Relaxed structures: SnC

In SnC, a fraction x of the C atoms was replaced by Ge. Every composition used one cell of 8 atoms with 4 of these sites, and the atoms and the lattice relaxed.

Sn4Ge3C (P-43m), relaxed in PBEsol (GPAW):
{"group": "P-43m", "cell": {"a": 5.839}, "sites": [["C", "1b", 0.5, 0.5, 0.5], ["Ge", "3d", 0, 0, 0.5], ["Sn", "4e", 0.2741, 0.2741, 0.2741]]}
